Trigonal Sn2GeSe6 from first principles

The starting structure is that of SnSe2 (P-3m1), with 1/3 of the Sn replaced by Ge in one ordered arrangement.

Structure relaxed by PBE+D3(BJ) in the program GPAW. Also run on that structure: the hybrid HSE06 (VASP) and MS2 (VASP). Relaxed separately: the machine-learned potential PET-OMAD-S+D3(BJ).

Computing times, on virtual CPUs of a shared server
Method | k-points | One run
PBE+D3(BJ) (GPAW) | 5×5×5 | 3 min on 2 CPUs
MS2 (VASP) | 5×5×5 | not given
HSE06 (VASP) | 3×3×3 | not given
PET-OMAD-S+D3(BJ) | n/a | under 1 s on 1 CPU
One run is the wall time to compute the 9-atom cell from scratch, at fixed geometry with those k-points, plus any analysis of its bands, orbitals and charges, which differs between methods.

The HSE06 k-mesh misses a band edge, which was reached by a step of 0.35 eV along the PBE+D3(BJ) bands. In MS2, the conduction edge lies off the points of symmetry and was only roughly located, which at times puts the electron mass 10% or more off. In MS2, the valence edge lies off the points of symmetry and was only roughly located, which at times puts the hole mass 10% or more off.

The crystal is trigonal (R-3). Its primitive cell in POSCAR format:
Sn2GeSe6
1.0
3.2577 1.8809 5.9513
-3.2577 1.8809 5.9513
0 -3.7617 5.9513
Ge Se Sn
1 6 2
Direct
0 0 0
0.5972 0.2316 0.9088
0.0912 0.4028 0.7684
0.2316 0.9088 0.5972
0.7684 0.0912 0.4028
0.9088 0.5972 0.2316
0.4028 0.7684 0.0912
0.668 0.668 0.668
0.332 0.332 0.332

Sn has 6 Se at 2.72 Å; Ge has 6 Se at 2.59 Å.

Property | Method and value
Band gap (eV) | PBE+D3(BJ) gives 0.15, HSE06 gives 0.78, MS2 gives 0.40
Formation energy (eV/atom) | PBE+D3(BJ) gives −0.296, PET-OMAD-S+D3(BJ) gives −0.300
Volume per atom (Å³) | PBE+D3(BJ) gives 24.31, PET-OMAD-S+D3(BJ) gives 22.30
Bulk modulus (GPa) | PET-OMAD-S+D3(BJ) gives 50
Harmonic-mean electron mass (m_e) | MS2 gives 0.275
Harmonic-mean hole mass (m_e) | MS2 gives 0.56

At 0 K, PET-OMAD-S+D3(BJ) finds no imaginary vibration in a supercell of 72 atoms.